Computed properties of BaEu2Cu6Al3 (C2/m)

This crystal was built from BaCu2Al (R-3m) by replacing 66.7% of the Ba by Eu in an ordered pattern.

Method
The geometry is from PBEsol (420 eV cutoff) under symmetry constraints. Values from the hybrid HSE06 and the machine-learned potential PET-OMat-S follow a separate relaxation.

Computing times, on virtual CPUs of a shared AMD EPYC server
Method | k-points | One run
PBEsol | 6×5×5 | 1.7 min on 2 CPUs
r2SCAN | 6×5×5 | 2.7 min on 2 CPUs
HSE06 | 6×5×5 | 2.2 min on 16 CPUs
HISS | 6×5×5 | 1.9 min on 16 CPUs
PET-OMat-S | n/a | under 1 s on 1 CPU
One run is the wall time to compute the 12-atom cell from scratch, at fixed geometry with those k-points, plus any analysis of its bands, orbitals and charges, which differs between methods.

PBEsol: This metal's shear constants change too much with the k-mesh or smearing to give. PBEsol: Without U the 4f levels lie too near the Fermi level. HSE06: An open 4f shell can settle in one of several states, which need not be the lowest. HSE06 tends to make a metal's bands too wide and its moments too large, so a GGA is often nearer to measurement. Bulk BaEu2Cu6Al3 was computed with parallel spins. At its relaxed geometry under PBEsol, the lower of two antiparallel starts ends within 15 meV per magnetic atom, so the true order is left open.

Structure
{"space_group": "C2/m (No. 12)", "abc_angstrom": [7.368, 12.753, 5.714], "angles": [90, 115.58, 90], "sites": [["Al", "2c", 0, 0, 0.5], ["Al", "4h", 0, 0.3332, 0.5], ["Cu", "8j", 0.1874, 0.1675, 0.5644], ["Cu", "4i", 0.3038, 0, 0.4179], ["Eu", "4g", 0, 0.1662, 0], ["Ba", "2b", 0, 0.5, 0]]}

Properties
Property | PBEsol | HSE06 | PET-OMat-S
Formation energy (eV/atom) | −0.222 | −0.234 | −0.238
Spin moment per atom (μB) | 1.17 | 1.24 | n/a
Volume per atom (Å³) | 20.18 | 21.95 | 21.02
Bulk modulus (GPa) | 59 | n/a | 54

It has no band gap in PBEsol, and the states at the Fermi level are mainly Eu f. It has none in HSE06 or HISS either.

Stability
At 0 K, PBEsol finds no imaginary vibration at the zone centre. Its PBEsol energy of mixing from BaCu2Al and EuCu2Al in the R-3m structure is +20 meV/atom.